Relaxed structures: PdSe2

Films of PdSe2 with (110) faces were cut to different thicknesses. Each has the bulk's composition, and bare surfaces. The in-plane lattice was held at the bulk's, and all atoms relaxed.

The (110) surface of PdSe2 (Pa-3), 4.5 Å film, relaxed in PBEsol:
12
Lattice="8.6988 0 0 0 6.1514 0 0 0 17.2543" pbc="T T F"
Se 3.766 5.015 6.293
Se 4.525 2.854 6.652
Se 1.253 1.783 7.796
Se 8.41 3.612 8.218
Pd 6.127 2.813 8.518
Pd 3.116 5.452 8.552
Pd 3.406 2.377 8.702
Pd 0.395 5.889 8.736
Se 6.811 0.536 9.037
Se 5.27 4.859 9.458
Se 1.998 5.93 10.602
Se 2.757 1.939 10.961

The (110) surface of PdSe2 (Pa-3), 6.7 Å film, relaxed in PBEsol:
18
Lattice="8.6988 0 0 0 6.1514 0 0 0 19.4944" pbc="T T F"
Se 4.496 4.022 6.606
Se 0.975 2.283 7.657
Se 7.818 3.808 7.675
Pd 4.398 0.016 7.781
Pd 0.1 6.102 7.893
Se 4.388 2.462 8.385
Se 2.273 5.417 8.719
Se 7.435 0.751 9.696
Pd 2.174 3.076 9.747
Pd 6.523 3.076 9.747
Se 5.611 5.4 9.798
Se 2.075 0.734 10.776
Se 8.658 3.689 11.109
Pd 4.248 0.049 11.601
Pd 8.648 6.135 11.713
Se 5.228 2.343 11.82
Se 3.372 3.868 11.837
Se 8.55 2.129 12.888

The (110) surface of PdSe2 (Pa-3), 9.0 Å film, relaxed in PBEsol:
24
Lattice="8.6988 0 0 0 6.1514 0 0 0 21.7346" pbc="T T F"
Se 4.607 3.999 6.611
Pd 4.451 0.029 7.728
Se 0.958 2.25 7.692
Se 7.84 3.83 7.75
Pd 0.093 6.088 8.052
Se 4.466 2.455 8.383
Se 2.325 5.359 8.663
Pd 2.226 3.011 9.756
Pd 6.549 3.102 9.805
Se 7.433 0.724 9.893
Se 5.517 5.432 9.856
Se 2.187 0.63 10.693
Se 8.684 3.705 11.042
Se 3.438 3.8 11.841
Pd 4.322 0.027 11.929
Se 5.354 2.356 11.878
Pd 8.645 6.087 11.979
Se 8.546 2.284 13.072
Se 6.405 5.531 13.352
Pd 2.079 3.013 13.682
Se 3.031 0.754 13.984
Pd 6.42 3.105 14.006
Se 1.214 5.325 14.043
Se 6.264 0.923 15.123
